Crystal record: TiPt3Si6 (P3m1)

The starting structure is that of Pt2Si3 (P6_3/mmc), with 1/4 of the Pt replaced by Ti in one ordered arrangement.

How was it computed?
Our DFT code relaxed the cell in r2SCAN, with our DFT code's soft PAW datasets, plane waves to 500 eV, Gaussian smearing of 0.1 eV. A copy was also relaxed with PBEsol (our DFT code) and the machine-learned potential MACE-MPA-0.

Computing times, on virtual CPUs of a shared AMD EPYC server
Method | k-points | One run
r2SCAN (our DFT code) | 10×10×3 | 70 s on 1 CPU
r2SCAN (VASP) | 10×10×3 | not given
PBEsol (our DFT code) | 10×10×3 | 47 s on 1 CPU
v2-sregTM (VASP) | 10×10×3 | not given
r2SCAN+SOC (our DFT code) | 10×10×3 | 4.4 min on 2 CPUs
HSE06 (our DFT code) | 10×10×3 | 2 min on 6 CPUs
MACE-MPA-0 | n/a | under 1 s on 1 CPU
One run is the wall time to compute the 10-atom cell from scratch, at fixed geometry with those k-points, plus any analysis of its bands, orbitals and charges, which differs between methods.

The density of states is a broadened average over interpolated bands, and can be 20% or more from the value at the Fermi level itself.

Where are the atoms?
The crystal is trigonal (P3m1). Its primitive cell in extended XYZ format, in Å:
10
Lattice="3.8194 0 0 -1.9097 3.3077 0 0 0 12.75" pbc="T T T"
Si 1.91 1.103 7.103
Si 0 0 0.717
Si 0 0 5.598
Si 1.91 1.103 12.265
Si 0 2.205 3.275
Si 0 2.205 9.273
Ti 0 0 10.869
Pt 1.91 1.103 4.646
Pt 0 0 8.065
Pt 1.91 1.103 1.937

What does the calculation predict?
Formation energy (eV/atom): r2SCAN gives −0.491, PBEsol gives −0.537, MACE-MPA-0 gives −0.466
Volume per atom (Å³): r2SCAN gives 16.11, PBEsol gives 15.93, MACE-MPA-0 gives 16.27
Bulk modulus (GPa): PBEsol gives 159, MACE-MPA-0 gives 137
Density of states at E_F (states/eV per atom): r2SCAN gives 0.38, PBEsol gives 0.41
Shear modulus (GPa): PBEsol gives 50, MACE-MPA-0 gives 39
Debye temperature from elasticity (K): PBEsol gives 324, MACE-MPA-0 gives 288
Highest phonon at Γ (cm⁻¹): PBEsol gives 370, MACE-MPA-0 gives 338

It has no band gap in r2SCAN. It has none in HSE06 either.

What is known of its stability?
At 0 K, PBEsol finds no imaginary vibration at the zone centre.